Computed properties of PbMoSe3Te (Pm)

This crystal was derived from SnMoSe3Te (Pm; itself made from MoSe2 by substitution) by replacing Sn by Pb.

Method
The geometry is from r2SCAN+rVV10 (VASP, 500 eV cutoff) under symmetry constraints. Single-point runs followed with the hybrid HSE06 (VASP) and the hybrid M06-SX (VASP). Values from rev-vdW-DF2 (VASP) follow a separate relaxation.

Computing times, on virtual CPUs of a shared Intel Xeon server
Method | k-points | One run
r2SCAN+rVV10 (VASP) | 6×11×7 | 4.2 min on 4 CPUs
rev-vdW-DF2 (VASP) | 6×11×7 | 2.6 min on 4 CPUs
r2SCAN (VASP) | 6×11×7 | 4.8 min on 2 CPUs
HSE06 (VASP) | 6×10×6 | 43 min on 16 CPUs
M06-SX (VASP) | 6×10×6 | 29 min on 16 CPUs
One run is the wall time to compute the 6-atom cell from scratch, at fixed geometry with those k-points, plus any analysis of its bands, orbitals and charges, which differs between methods. HSE06 (VASP) takes its exact exchange from every second k-point along each axis. M06-SX (VASP) takes its exact exchange from every second k-point along each axis.

HSE06 tends to make a metal's bands too wide and its moments too large, so a GGA is often nearer to measurement. M06-SX tends to make a metal's bands too wide and its moments too large, so a GGA is often nearer to measurement. M06-SX is a screened hybrid meta-GGA of the Minnesota family, meant for both molecules and solids. The density of states is a broadened average over interpolated bands, and can be 20% or more from the value at the Fermi level itself.

Structure
data_PbMoSe3Te
_symmetry_space_group_name_H-M 'Pm'
_symmetry_Int_Tables_number 6
_cell_length_a 6.546
_cell_length_b 3.602
_cell_length_c 7.16
_cell_angle_alpha 90
_cell_angle_beta 111.24
_cell_angle_gamma 90
loop_
_atom_site_label
_atom_site_fract_x
_atom_site_fract_y
_atom_site_fract_z
Se1 0.2712 0 0.4859
Se2 0.7132 0 0.2859
Se3 0.7454 0.5 0.7054
Mo1 0.9765 0 0.6346
Pb1 0.0122 0.5 0.1724
Te1 0.2835 0.5 0.8832

Properties
Property | Method and value
Formation energy (eV/atom) | r2SCAN+rVV10 gives −0.211, rev-vdW-DF2 gives −0.165
Volume per atom (Å³) | r2SCAN+rVV10 gives 26.22, rev-vdW-DF2 gives 25.75
Density of states at E_F (states/eV per atom) | r2SCAN+rVV10 gives 0.59, HSE06 gives 0.36, rev-vdW-DF2 gives 0.67, M06-SX gives 0.28

It has no band gap in r2SCAN+rVV10, and the states at the Fermi level are mainly Se p and Mo d. It has none in HSE06 or M06-SX either.